Crystal record: HfCrAl6 (P4/mmm)

The starting structure is a calculated one, made by putting other elements into a structure from the Materials Project or the Crystallography Open Database and relaxing it with the learned potential PET-OMat.

Structure relaxed by PBEsol in the program VASP. Also run on that structure: TASK (VASP). Relaxed separately: the machine-learned potential MACE-MPA-0.

Computing times, on virtual CPUs of a shared Intel Xeon server
Method | k-points | One run
PBEsol (VASP) | 9×9×4 | not given
TASK (VASP) | 9×9×4 | not given
r2SCAN (Quantum ESPRESSO) | 9×9×4 | 12 min on 16 CPUs
MACE-MPA-0 | n/a | under 1 s on 1 CPU
PBEsol+DMFT (w2dynamics) | 10×10×4 | not given
One run is the wall time to compute the 8-atom cell from scratch, at fixed geometry with those k-points, plus any analysis of its bands, orbitals and charges, which differs between methods. DMFT's k-points and times are for primitive cells, which can have fewer atoms, and one run covers its bands and all the iterations of its loop.

The anisotropy is the energy with the spins across an axis, as a mean over such directions, less that with them along it. Here that axis is the crystal's main axis of symmetry. It is the spin-orbit part alone, with no dipolar or shape energy, for a perfectly ordered crystal at 0 K, from the magnetic force theorem on a finer k-mesh than the one listed (in the first method, 17×17×8). In tests on 17 metals, PBEsol gave the measured sign for 16, but came within a factor of two for only 10. TASK is a meta-GGA for band gaps, whose exchange depends strongly on the kinetic energy density, with LDA correlation. Bulk HfCrAl6 was computed with parallel spins. At its relaxed geometry under PBEsol, the lower of two antiparallel starts ends within 15 meV per magnetic atom, so the true order is left open.

Property | PBEsol | MACE-MPA-0 | TASK
Formation energy (eV/atom) | −0.256 | −0.247 | n/a
Spin moment per atom (μB) | 0.19 | n/a | 0.31
Volume per atom (Å³) | 15.54 | 15.72 | n/a
Magnetocrystalline anisotropy (positive for an easy axis), in meV/atom | 0.039 | n/a | n/a

It has no band gap in PBEsol, and the states at the Fermi level are mainly Cr d. Dynamical mean-field theory (PBEsol+DMFT in w2dynamics; U = 4.5 eV and J = 0.7 eV on Cr d) describes the paramagnet at 600 K. Such results depend on U and J. The paramagnet is a bad metal, in which d electrons of Cr scatter too strongly to form quasiparticles, so it has no mass enhancement. It has unscreened d moments of up to 1.8 μB.

At 0 K, MACE-MPA-0 finds no imaginary vibration in a supercell of 32 atoms.

The crystal is tetragonal (P4/mmm). Its primitive cell in extended XYZ format, in Å:
8
Lattice="3.846 0 0 0 3.846 0 0 0 8.4059" pbc="T T T"
Al 0 0 4.203
Al 1.923 1.923 0
Al 0 1.923 2.223
Al 0 1.923 6.182
Al 1.923 0 2.223
Al 1.923 0 6.182
Cr 1.923 1.923 4.203
Hf 0 0 0